Relaxed structures: Ba2ScZrO6

In Ba2ScZrO6, one O atom in 18 was replaced by C or S. All runs used one cell of 30 atoms, in which the atoms and the lattice relaxed.

C substituting for O in Ba2ScZrO6 (Fm-3m), 1 in 18, relaxed in r2SCAN:
30
Lattice="4.2497 0.1596 4.1711 4.2497 0.1596 -4.1711 0.465 12.8116 -4.1711" pbc="T T T"
O 4.748 8.58 -6.299
O 4.589 12.935 -6.232
O 3.986 2.224 -4.176
Zr 4.191 4.331 -4.176
O 4.738 6.456 -4.176
O 2.583 8.527 -4.176
Sc 4.72 8.571 -4.176
O 6.93 8.709 -4.176
O 4.645 10.715 -4.176
Zr 4.595 12.701 -4.176
O 2.506 12.868 -4.176
O 6.677 12.954 -4.176
Ba 6.969 6.945 -2.16
Ba 1.95 1.987 -2.115
Ba 6.199 2.146 -2.066
O 3.869 4.247 -2.083
O 4.748 8.58 -2.053
Ba 2.548 10.79 -2.076
Ba 6.798 10.95 -2.105
O 4.589 12.935 -2.12
Ba 2.719 6.786 -2.021
Sc 8.385 0.363 -0.005
O 1.895 3.763 -0.005
Sc 3.788 4.095 -0.005
O 5.962 4.098 -0.005
C 6.044 5.384 -0.005
O 4.914 6.058 -0.005
Zr 4.768 8.9 -0.005
O 4.697 10.84 -0.005
O 3.869 4.247 2.073

S substituting for O in Ba2ScZrO6 (Fm-3m), 1 in 18, relaxed in r2SCAN:
{"group": "Fmm2", "cell": {"a": 8.361, "b": 25.179, "c": 8.733}, "sites": [["Ba", "8b", 0.25, 0.25, 0.4203], ["Ba", "16e", 0.244, 0.0916, 0.4207], ["O", "4a", 0, 0, 0.414], ["O", "8c", 0, 0.0837, 0.1816], ["O", "8c", 0, 0.0845, 0.648], ["O", "8c", 0, 0.1652, 0.9142], ["O", "8c", 0, 0.1691, 0.4202], ["O", "8c", 0, 0.2499, 0.1665], ["O", "8d", 0.2487, 0, 0.1584], ["O", "16e", 0.2498, 0.1671, 0.6675], ["S", "4a", 0, 0, 0.9091], ["Sc", "4a", 0, 0, 0.6354], ["Sc", "8c", 0, 0.1675, 0.1684], ["Zr", "4a", 0, 0, 0.1914], ["Zr", "8c", 0, 0.168, 0.6712]]}

S substituting for O in Ba2ScZrO6 (Fm-3m), 1 in 18, relaxed in PBEsol:
{"group": "Fmm2", "cell": {"a": 8.302, "b": 25.002, "c": 8.672}, "sites": [["Ba", "8b", 0.25, 0.25, 0.4217], ["Ba", "16e", 0.2441, 0.0917, 0.4217], ["O", "4a", 0, 0, 0.4134], ["O", "8c", 0, 0.0837, 0.1809], ["O", "8c", 0, 0.0843, 0.6479], ["O", "8c", 0, 0.1651, 0.9149], ["O", "8c", 0, 0.1689, 0.4202], ["O", "8c", 0, 0.2498, 0.1661], ["O", "8d", 0.2487, 0, 0.1555], ["O", "16e", 0.2499, 0.1669, 0.1674], ["S", "4a", 0, 0, 0.9082], ["Sc", "4a", 0, 0, 0.6348], ["Sc", "8c", 0, 0.1675, 0.169], ["Zr", "4a", 0, 0, 0.1905], ["Zr", "8c", 0, 0.1679, 0.672]]}
